Relaxed structures: LuInV2O8

In LuInV2O8, every In atom was replaced by Sc, Y, Er or Bi. Each began in the structure of LuInV2O8, and the atoms and the lattice relaxed within its symmetry.

LuInV2O8 (I-4), relaxed in PBEsol (our DFT code):
{"group": "I-4", "cell": {"a": 4.925, "c": 10.931}, "sites": [["In", "2c", 0, 0.5, 0.25], ["Lu", "2a", 0, 0, 0], ["O", "8g", 0.1547, 0.7439, 0.418], ["O", "8g", 0.1555, 0.2416, 0.8309], ["V", "2b", 0, 0, 0.5], ["V", "2d", 0, 0.5, 0.75]]}

LuInV2O8 (I-4), relaxed in AM05+U (VASP):
{"group": "I-4", "cell": {"a": 4.954, "c": 10.972}, "sites": [["In", "2c", 0, 0.5, 0.25], ["Lu", "2a", 0, 0, 0], ["O", "8g", 0.1576, 0.7435, 0.4177], ["O", "8g", 0.1587, 0.241, 0.8311], ["V", "2b", 0, 0, 0.5], ["V", "2d", 0, 0.5, 0.75]]}

LuInV2O8 (I-4), relaxed in r2SCAN-L (VASP):
{"group": "I-4", "cell": {"a": 4.959, "c": 10.987}, "sites": [["In", "2c", 0, 0.5, 0.25], ["Lu", "2a", 0, 0, 0], ["O", "8g", 0.1541, 0.7438, 0.4179], ["O", "8g", 0.156, 0.2418, 0.8308], ["V", "2b", 0, 0, 0.5], ["V", "2d", 0, 0.5, 0.75]]}

LuInV2O8 (I-4), relaxed in HSE06 (our DFT code):
{"group": "I-4", "cell": {"a": 4.925, "c": 11.028}, "sites": [["In", "2c", 0, 0.5, 0.25], ["Lu", "2a", 0, 0, 0], ["O", "8g", 0.1514, 0.7452, 0.4193], ["O", "8g", 0.1547, 0.243, 0.8288], ["V", "2b", 0, 0, 0.5], ["V", "2d", 0, 0.5, 0.75]]}

LuScV2O8 (I-4), relaxed in PBEsol (our DFT code):
{"group": "I-4", "cell": {"a": 4.896, "c": 10.746}, "sites": [["Lu", "2a", 0, 0, 0], ["O", "8g", 0.1511, 0.741, 0.4156], ["O", "8g", 0.1612, 0.2402, 0.8301], ["Sc", "2c", 0, 0.5, 0.25], ["V", "2b", 0, 0, 0.5], ["V", "2d", 0, 0.5, 0.75]]}

LuScV2O8 (I-4), relaxed in r2SCAN (our DFT code):
{"group": "I-4", "cell": {"a": 4.912, "c": 10.808}, "sites": [["Lu", "2a", 0, 0, 0], ["O", "8g", 0.1509, 0.7419, 0.4164], ["O", "8g", 0.1606, 0.2411, 0.8296], ["Sc", "2c", 0, 0.5, 0.25], ["V", "2b", 0, 0, 0.5], ["V", "2d", 0, 0.5, 0.75]]}

YLuV2O8 (I-4), relaxed in PBEsol (our DFT code):
{"group": "I-4", "cell": {"a": 4.979, "c": 11.037}, "sites": [["Lu", "2a", 0, 0, 0], ["O", "8g", 0.1456, 0.2445, 0.8323], ["O", "8g", 0.1507, 0.7443, 0.4197], ["V", "2b", 0, 0, 0.5], ["V", "2d", 0, 0.5, 0.75], ["Y", "2c", 0, 0.5, 0.25]]}

YLuV2O8 (I-4), relaxed in HSE06 (our DFT code):
{"group": "I-4", "cell": {"a": 4.992, "c": 11.132}, "sites": [["Lu", "2a", 0, 0, 0], ["O", "8g", 0.1428, 0.2461, 0.8307], ["O", "8g", 0.1469, 0.746, 0.4208], ["V", "2b", 0, 0, 0.5], ["V", "2d", 0, 0.5, 0.75], ["Y", "2c", 0, 0.5, 0.25]]}

ErLuV2O8 (I-4), spin-polarized, relaxed in r2SCAN (our DFT code):
{"group": "I-4", "cell": {"a": 4.989, "c": 11.046}, "sites": [["Er", "2c", 0, 0.5, 0.25], ["Lu", "2a", 0, 0, 0], ["O", "8g", 0.1467, 0.2453, 0.832], ["O", "8g", 0.1502, 0.745, 0.4195], ["V", "2b", 0, 0, 0.5], ["V", "2d", 0, 0.5, 0.75]]}

ErLuV2O8 (I-4), spin-polarized, relaxed in HSE06 (our DFT code):
{"group": "I-4", "cell": {"a": 4.988, "c": 11.103}, "sites": [["Er", "2c", 0, 0.5, 0.25], ["Lu", "2a", 0, 0, 0], ["O", "8g", 0.1437, 0.2462, 0.8309], ["O", "8g", 0.1468, 0.746, 0.4204], ["V", "2b", 0, 0, 0.5], ["V", "2d", 0, 0.5, 0.75]]}

LuBiV2O8 (I-4), relaxed in PBEsol (our DFT code):
{"group": "I-4", "cell": {"a": 5.03, "c": 11.267}, "sites": [["Bi", "2c", 0, 0.5, 0.25], ["Lu", "2a", 0, 0, 0], ["O", "8g", 0.1362, 0.2464, 0.8333], ["O", "8g", 0.1536, 0.7468, 0.423], ["V", "2b", 0, 0, 0.5], ["V", "2d", 0, 0.5, 0.75]]}

LuBiV2O8 (I-4), relaxed in AM05+U (VASP):
{"group": "I-4", "cell": {"a": 5.064, "c": 11.292}, "sites": [["Bi", "2c", 0, 0.5, 0.25], ["Lu", "2a", 0, 0, 0], ["O", "8g", 0.1391, 0.2457, 0.8335], ["O", "8g", 0.1558, 0.7465, 0.4225], ["V", "2b", 0, 0, 0.5], ["V", "2d", 0, 0.5, 0.75]]}

LuBiV2O8 (I-4), relaxed in r2SCAN (our DFT code):
{"group": "I-4", "cell": {"a": 5.045, "c": 11.313}, "sites": [["Bi", "2c", 0, 0.5, 0.25], ["Lu", "2a", 0, 0, 0], ["O", "8g", 0.1362, 0.2472, 0.8328], ["O", "8g", 0.1527, 0.7475, 0.4233], ["V", "2b", 0, 0, 0.5], ["V", "2d", 0, 0.5, 0.75]]}

LuBiV2O8 (I-4), relaxed in r2SCAN-L (VASP):
{"group": "I-4", "cell": {"a": 5.064, "c": 11.342}, "sites": [["Bi", "2c", 0, 0.5, 0.25], ["Lu", "2a", 0, 0, 0], ["O", "8g", 0.1365, 0.2466, 0.8332], ["O", "8g", 0.1534, 0.7469, 0.4231], ["V", "2b", 0, 0, 0.5], ["V", "2d", 0, 0.5, 0.75]]}

LuBiV2O8 (I-4), relaxed in HSE06 (our DFT code):
{"group": "I-4", "cell": {"a": 5.04, "c": 11.35}, "sites": [["Bi", "2c", 0, 0.5, 0.25], ["Lu", "2a", 0, 0, 0], ["O", "8g", 0.1345, 0.2481, 0.8315], ["O", "8g", 0.1494, 0.7484, 0.4238], ["V", "2b", 0, 0, 0.5], ["V", "2d", 0, 0.5, 0.75]]}

YLuV2O8 (I-4), held on the lattice of LuInV2O8, relaxed in PBEsol (our DFT code):
{"group": "I-4", "cell": {"a": 4.925, "c": 10.931}, "sites": [["Lu", "2a", 0, 0, 0], ["O", "8g", 0.1481, 0.2445, 0.8334], ["O", "8g", 0.1532, 0.7442, 0.4187], ["V", "2b", 0, 0, 0.5], ["V", "2d", 0, 0.5, 0.75], ["Y", "2c", 0, 0.5, 0.25]]}

YLuV2O8 (I-4), held on the lattice of LuInV2O8, relaxed in r2SCAN (our DFT code):
{"group": "I-4", "cell": {"a": 4.935, "c": 10.966}, "sites": [["Lu", "2a", 0, 0, 0], ["O", "8g", 0.1475, 0.2453, 0.8331], ["O", "8g", 0.1531, 0.745, 0.4192], ["V", "2b", 0, 0, 0.5], ["V", "2d", 0, 0.5, 0.75], ["Y", "2c", 0, 0.5, 0.25]]}

YLuV2O8 (I-4), held on the lattice of LuInV2O8, relaxed in HSE06 (our DFT code):
{"group": "I-4", "cell": {"a": 4.925, "c": 11.028}, "sites": [["Lu", "2a", 0, 0, 0], ["O", "8g", 0.1455, 0.2457, 0.8318], ["O", "8g", 0.1496, 0.7455, 0.4198], ["V", "2b", 0, 0, 0.5], ["V", "2d", 0, 0.5, 0.75], ["Y", "2c", 0, 0.5, 0.25]]}
